Ba2Ta3O8 (C2/m)

This crystal was built from Ba2Ru3O8 (C2/m) by replacing Ru by Ta.

Method
VASP relaxed the cell in r2SCAN, with PBE PAW potentials (O, Ba_sv_GW, Ta_pv), a 520 eV cutoff, Gaussian smearing of 0.1 eV. A copy was also relaxed with PBEsol (VASP) and the machine-learned potential PET-OMat-S.

Computing times, on virtual CPUs of a shared Intel Xeon server
Method | k-points | One run
r2SCAN (VASP) | 6×6×6 | not given
r2SCAN (GPAW) | 6×6×6 | 24 min on 8 CPUs
PBEsol (VASP) | 6×6×6 | not given
PET-OMat-S | n/a | under 1 s on 1 CPU
One run is the wall time to compute the 13-atom cell from scratch, at fixed geometry with those k-points, plus any analysis of its bands, orbitals and charges, which differs between methods.

A machine-learned potential finds that this structure, once disturbed, distorts and gains at least 36 meV per atom. The density of states is a broadened average over interpolated bands, and can be 20% or more from the value at the Fermi level itself.

Structure
The crystal is monoclinic (C2/m). Its primitive cell in POSCAR format:
Ba2Ta3O8
1.0
-3.2594 -6.2717 0.1864
3.2594 -6.2717 0.1864
0 1.8752 4.9131
O Ta Ba
8 3 2
Direct
0.0952 0.0952 0.3999
0.9048 0.9048 0.6001
0.4014 0.4014 0.5026
0.5986 0.5986 0.4974
0.8953 0.3029 0.8851
0.1047 0.6971 0.1149
0.6971 0.1047 0.1149
0.3029 0.8953 0.8851
0 0 0
0.748 0.252 0.5
0.252 0.748 0.5
0.2847 0.2847 0.8259
0.7153 0.7153 0.1741

Stability
At 0 K, PET-OMat-S finds it unstable, with imaginary vibration at the zone centre (down to 111i cm⁻¹).

Properties
Formation energy (eV/atom): r2SCAN gives −2.933, PBEsol gives −2.782
Volume per atom (Å³): r2SCAN gives 15.63, PBEsol gives 15.31, PET-OMat-S gives 15.89
Density of states within 0.4 eV of E_F (states/eV per atom): r2SCAN gives 0.25, PBEsol gives 0.30

It has no band gap in r2SCAN, and the states at the Fermi level are mainly Ta d.